Monoclinic TiVO4 from first principles

The starting structure is that of TiO2 (P3_121), with half of the Ti replaced by V in one ordered arrangement.

VASP relaxed the cell in PBE, with PBE PAW potentials (O, Ti_sv, V_sv), a 520 eV cutoff, Gaussian smearing of 0.1 eV. A copy was also relaxed with the machine-learned potential PET-OMat-S.

Computing times, on virtual CPUs of a shared server
Method | k-points | One run
PBE (VASP) | 5×6×3 | 7.2 min on 16 CPUs
PET-OMat-S | n/a | under 1 s on 1 CPU
One run is the wall time to compute the 18-atom cell from scratch, at fixed geometry with those k-points, plus any analysis of its bands, orbitals and charges, which differs between methods.

The density of states is a broadened average over interpolated bands, and can be 20% or more from the value at the Fermi level itself. PBE often misses the gap of magnetic compounds like this one. The spins were started parallel, and another order may lie lower.

Property | PBE | PET-OMat-S
Formation energy (eV/atom) | −2.683 | n/a
Spin moment per atom (μB) | 0.17 | n/a
Volume per atom (Å³) | 19.51 | 20.02
Density of states within 0.4 eV of E_F (states/eV per atom) | 0.31 | n/a

It has no band gap in PBE, and the states at the Fermi level are mainly V d. Local-orbital vdW-DF in the program SIESTA has no result, as its relaxation didn't settle in 14 steps.

A sample of this composition has been made, with a cell that fits P42/mnm (quoted by Hiroi, 2015).

At 0 K, PET-OMat-S finds it unstable, with imaginary vibration at the zone centre (down to 25i cm⁻¹).

The crystal is monoclinic (P2). Its primitive cell in POSCAR format:
TiVO4
1.0
6.2487 0 -0.0263
0 5.7087 0
-0.0419 0 9.8432
O Ti V
12 3 3
Direct
0.6652 0.3197 0.8893
0.3292 0.8199 0.6013
0.987 0.4971 0.7079
0.9893 0.004 0.7817
0.3262 0.6827 0.8935
0.6578 0.1771 0.6086
0.6708 0.8199 0.3987
0.3348 0.3197 0.1107
0.0107 0.004 0.2183
0.013 0.4971 0.2921
0.3422 0.1771 0.3914
0.6738 0.6827 0.1065
0.1587 0.7497 0.7461
0.5 0.5021 0
0.8413 0.7497 0.2539
0.826 0.2507 0.7473
0.174 0.2507 0.2527
0.5 0.9961 0.5